Mn5B2Ga (I4/mcm)

This crystal was derived from Mn5B2Si (I4/mcm) by replacing Si by Ga.

Method
PBEsol: plane-wave DFT (GPAW), gave the structure
SevenNet-0: machine-learned potential, relaxed for itself
r2SCAN: meta-GGA DFT (VASP), at the PBEsol geometry

Computing times, on virtual CPUs of a shared Intel Xeon server
Method | k-points | One run
PBEsol (GPAW) | 8×8×8 | 9 min on 8 CPUs
r2SCAN (VASP) | 8×8×8 | not given
SevenNet-0 | n/a | under 1 s on 1 CPU
PBEsol+DMFT (w2dynamics) | 6×6×6 | not given
One run is the wall time to compute the 16-atom cell from scratch, at fixed geometry with those k-points, plus any analysis of its bands, orbitals and charges, which differs between methods. DMFT's k-points and times are for primitive cells, which can have fewer atoms, and one run covers its bands and all the iterations of its loop.

The formation energy's elemental references include antiferromagnetic fcc Mn. The density of states is a broadened average over interpolated bands, and can be 20% or more from the value at the Fermi level itself. The spins were started parallel, and another order may lie lower.

Structure
The crystal is tetragonal (I4/mcm). Its primitive cell in POSCAR format:
Mn5B2Ga
1.0
-2.7854 2.7854 5.1229
2.7854 -2.7854 5.1229
2.7854 2.7854 -5.1229
B Ga Mn
4 2 10
Direct
0.87 0.37 0.24
0.13 0.63 0.76
0.37 0.13 0.5
0.63 0.87 0.5
0.25 0.25 0
0.75 0.75 0
0 0 0
0.5 0.5 0
0.7916 0.2916 0.8176
0.2084 0.7084 0.1824
0.2916 0.474 0.5
0.7084 0.526 0.5
0.474 0.974 0.1824
0.526 0.026 0.8176
0.974 0.7916 0.5
0.026 0.2084 0.5

Stability
At 0 K, SevenNet-0 finds no imaginary vibration at the zone centre.

Properties
Property | PBEsol | SevenNet-0 | r2SCAN
Formation energy (eV/atom) | −0.278 | −0.256 | n/a
Spin moment per atom (μB) | 0.82 | n/a | 1.15
Volume per atom (Å³) | 9.94 | 10.51 | n/a
Bulk modulus (GPa) | n/a | 173 | n/a
Density of states within 0.4 eV of E_F (states/eV per atom) | 0.86 | n/a | 0.48

It has no band gap in PBEsol, and the states at the Fermi level are mainly Mn d. Dynamical mean-field theory (PBEsol+DMFT in w2dynamics; U = 6 eV and J = 0.76 eV on Mn d) describes the paramagnet at 600 K. Such results depend on U and J. The paramagnet is a metal whose quasiparticles are damped, so its mass enhancement is rough. It has a mass enhancement of 2.8 and unscreened d moments of up to 1.2 μB.